Computed properties of GdTh2Fe9 (R3m)

GdTh2Fe9 was built from ThFe3 (R-3m) by replacing 33.3% of the Th by Gd in an ordered pattern.

Method
Structure relaxed by PBEsol in our DFT code. Also run on that structure: r2SCAN (VASP). Relaxed separately: the machine-learned potential PET-OMat-S.

Computing times, on virtual CPUs of a shared Intel Xeon (Granite Rapids) server
Method | k-points | One run
PBEsol (our DFT code) | 7×7×7 | 98 s on 12 CPUs
r2SCAN (VASP) | 7×7×7 | not given
PET-OMat-S | n/a | under 1 s on 1 CPU
One run is the wall time to compute the 12-atom cell from scratch, at fixed geometry with those k-points, plus any analysis of its bands, orbitals and charges, which differs between methods.

PBEsol: Without U the 4f levels lie too near the Fermi level. r2SCAN: Without U the 4f levels lie too near the Fermi level. The density of states is a broadened average over interpolated bands, and can be 20% or more from the value at the Fermi level itself. The spins were started parallel, and another order may lie lower.

Structure
The crystal is trigonal (R3m). Its primitive cell in extended XYZ format, in Å:
12
Lattice="2.5136 4.3536 0 -2.5136 4.3536 0 0 -2.9024 8.1311" pbc="T T T"
Fe 1.25 2.18 1.998
Fe -1.25 2.18 1.998
Fe 0 4.346 1.998
Fe -1.252 3.625 6.132
Fe 1.252 3.625 6.132
Fe 0 1.457 6.132
Fe 0 0 8.11
Fe 0 5.805 0.027
Fe 0 2.902 4.044
Gd 0 0 3.455
Th 0 5.805 4.663
Th 0 0 0.03

Properties
Property | PBEsol | PET-OMat-S | r2SCAN
Formation energy (eV/atom) | −0.043 | −0.035 | n/a
Spin moment per atom (μB) | 1.96 | n/a | 2.15
Volume per atom (Å³) | 14.83 | 15.59 | n/a
Bulk modulus (GPa) | n/a | 92 | n/a
Density of states within 0.4 eV of E_F (states/eV per atom) | 1.19 | n/a | 0.78

It has no band gap in PBEsol, and the states at the Fermi level are mainly Fe d.

Stability
At 0 K, PET-OMat-S finds no imaginary vibration in a supercell of 48 atoms. Its PBEsol energy of mixing from ThFe3 and GdFe3 in the R-3m structure is −6 meV/atom.